Relaxed structures: Cu2InAlO4

Hydrostatic pressure was applied to Cu2InAlO4. The atoms and the lattice relaxed at each pressure.

Cu2InAlO4 (P-3m1), at 1.5 GPa, relaxed in PBE (VASP):
{"group": "P-3m1", "cell": {"a": 3.095, "c": 11.655}, "sites": [["Al", "1a", 0, 0, 0], ["Cu", "2d", "1/3", "2/3", 0.2379], ["In", "1b", 0, 0, 0.5], ["O", "2d", "1/3", "2/3", 0.0778], ["O", "2d", "1/3", "2/3", 0.3974]]}

Cu2InAlO4 (P-3m1), at 3 GPa, relaxed in PBE (VASP):
{"group": "P-3m1", "cell": {"a": 3.079, "c": 11.642}, "sites": [["Al", "1a", 0, 0, 0], ["Cu", "2d", "1/3", "2/3", 0.2378], ["In", "1b", 0, 0, 0.5], ["O", "2d", "1/3", "2/3", 0.0779], ["O", "2d", "1/3", "2/3", 0.397]]}

Cu2InAlO4 (P-3m1), at 4.5 GPa, relaxed in PBE (VASP):
{"group": "P-3m1", "cell": {"a": 3.065, "c": 11.63}, "sites": [["Al", "1a", 0, 0, 0], ["Cu", "2d", "1/3", "2/3", 0.2377], ["In", "1b", 0, 0, 0.5], ["O", "2d", "1/3", "2/3", 0.0779], ["O", "2d", "1/3", "2/3", 0.3967]]}
